CuPtCo2O4 (P2/m)

This crystal was built from PtCoO2 (R-3m) by making a 1 + 1 superlattice of Pt and Cu (11-20) planes.

Method
The geometry is from r2SCAN (VASP, 520 eV cutoff) under symmetry constraints. Single-point runs followed with WC (GPAW). Values from PBEsol (VASP) and the machine-learned potential SevenNet-l3i5 follow a separate relaxation.

Computing times, on virtual CPUs of a shared Intel Xeon server
Method | k-points | One run
r2SCAN (VASP) | 12×7×6 | not given
r2SCAN (GPAW) | 12×7×6 | 4.6 min on 8 CPUs
PBEsol (VASP) | 12×7×6 | not given
WC (GPAW) | 12×7×6 | 3.9 min on 4 CPUs
SCAN (VASP) | 12×7×6 | not given
SevenNet-l3i5 | n/a | under 1 s on 1 CPU
PBEsol+DMFT (w2dynamics) | 12×8×6 | not given
One run is the wall time to compute the 8-atom cell from scratch, at fixed geometry with those k-points, plus any analysis of its bands, orbitals and charges, which differs between methods. DMFT's k-points and times are for primitive cells, which can have fewer atoms, and one run covers its bands and all the iterations of its loop.

The properties listed below are for a state with no moment on Co. The density of states is a broadened average over interpolated bands, and can be 20% or more from the value at the Fermi level itself.

Structure
data_CuPtCo2O4
_symmetry_space_group_name_H-M 'P2/m'
_symmetry_Int_Tables_number 10
_cell_length_a 4.888
_cell_length_b 2.806
_cell_length_c 6.077
_cell_angle_alpha 90
_cell_angle_beta 105.66
_cell_angle_gamma 90
loop_
_atom_site_label
_atom_site_fract_x
_atom_site_fract_y
_atom_site_fract_z
O1 0.3912 0 0.1721
O2 0.1134 0.5 0.8378
Co1 0 0 0
Co2 0.5 0.5 0
Cu1 0.5 0 0.5
Pt1 0 0.5 0.5

Properties
Property | Method and value
Formation energy (eV/atom) | r2SCAN gives −1.090, PBEsol gives −0.930
Volume per atom (Å³) | r2SCAN gives 10.03, PBEsol gives 9.87, SevenNet-l3i5 gives 10.83
Bulk modulus (GPa) | SevenNet-l3i5 gives 94
Density of states within 0.4 eV of E_F (states/eV per atom) | r2SCAN gives 0.23, PBEsol gives 0.44, WC gives 0.43

It has no band gap in r2SCAN, and the states at the Fermi level are mainly Cu d and Pt d. The hybrid HSE06 in the program VASP has no result, as it failed a test of convergence. Dynamical mean-field theory (PBEsol+DMFT in w2dynamics; U = 8.1 eV and J = 0.88 eV on Co d; U = 9.4 eV and J = 0.98 eV on Cu d; a static U of 8 eV on O p) describes the paramagnet at 600 K. Such results depend on U and J, and some true Mott insulators stay metals. The paramagnet is a Fermi liquid. It has a mass enhancement of 1.2 and no large unscreened d moment.

Stability
At 0 K, SevenNet-l3i5 finds it unstable, with imaginary vibration at the zone centre (down to 79i cm⁻¹).